Crystal record: Ag2Sb2MnTe6 (C2/m)

Ag2Sb2MnTe6 was derived from Ag2Sb2MnS6 (C2/m) by replacing S by Te.

We optimised the atoms and lattice with plane-wave r2SCAN in our DFT code, keeping the symmetry. For comparison we relaxed it with PBEsol (our DFT code), the machine-learned potential MACE-MPA-0 and r2SCAN+rVV10 (our DFT code).

Computing times, on virtual CPUs of a shared AMD EPYC server
Method | k-points | One run
r2SCAN (our DFT code) | 6×6×5 | 3.3 min on 2 CPUs
PBEsol (our DFT code) | 6×6×5 | 2.4 min on 2 CPUs
MS0 (VASP) | 6×6×5 | not given
r2SCAN+rVV10 (our DFT code) | 6×6×5 | 96 s on 2 CPUs
HSE06 (our DFT code) | 6×6×5 | 1.8 min on 16 CPUs
MACE-MPA-0 | n/a | under 1 s on 1 CPU
PBEsol+DMFT (w2dynamics) | 6×6×6 | not given
One run is the wall time to compute the 11-atom cell from scratch, at fixed geometry with those k-points, plus any analysis of its bands, orbitals and charges, which differs between methods. DMFT's k-points and times are for primitive cells, which can have fewer atoms, and one run covers its bands and all the iterations of its loop.

r2SCAN tends to overstate a metal's moments. The formation energy's elemental references include antiferromagnetic fcc Mn. The density of states is a broadened average over interpolated bands, and can be 20% or more from the value at the Fermi level itself. Bulk Ag2Sb2MnTe6 was computed with parallel spins. At its relaxed geometry under PBEsol, the lower of two antiparallel starts ends about 25 meV per magnetic atom higher, and no other order was tried.

The crystal is monoclinic (C2/m). Its primitive cell in extended XYZ format, in Å:
11
Lattice="3.6667 -6.2619 0.0226 3.6667 6.2619 0.0226 -2.6529 0 6.9005" pbc="T T T"
Te 0.906 0 1.772
Te 3.774 0 5.173
Te -0.165 1.994 5.195
Te 4.846 -1.994 1.751
Te 4.846 1.994 1.751
Te -0.165 -1.994 5.195
Mn -1.326 0 3.45
Ag 3.667 -4.089 0.023
Ag 3.667 4.089 0.023
Sb 2.34 -2.144 3.473
Sb 2.34 2.144 3.473

Property | r2SCAN | PBEsol | MACE-MPA-0 | r2SCAN+rVV10
Formation energy (eV/atom) | −0.170 | −0.067 | −0.129 | −0.170
Spin moment per atom (μB) | 0.35 | 0.31 | n/a | 0.35
Volume per atom (Å³) | 28.88 | 27.19 | 29.53 | 28.16
Bulk modulus (GPa) | 41 | 46 | 33 | n/a
Density of states within 0.4 eV of E_F (states/eV per atom) | 0.41 | 0.38 | n/a | 0.40
Shear modulus (GPa) | 18 | 19 | 12 | n/a

It has no band gap in r2SCAN. It has none in HSE06 either. Dynamical mean-field theory (PBEsol+DMFT in w2dynamics; U = 6 eV and J = 0.76 eV on Mn d; a static U of 2 eV on Sb p and 2 eV on Te p) describes the paramagnet at 600 K. Such results depend on U and J, and some true Mott insulators stay metals. The paramagnet is a metal whose carriers scatter off the localised d electrons of Mn, so no mass enhancement is given. It has unscreened d moments of up to 4.0 μB.

At 0 K, PBEsol finds no imaginary vibration at the zone centre.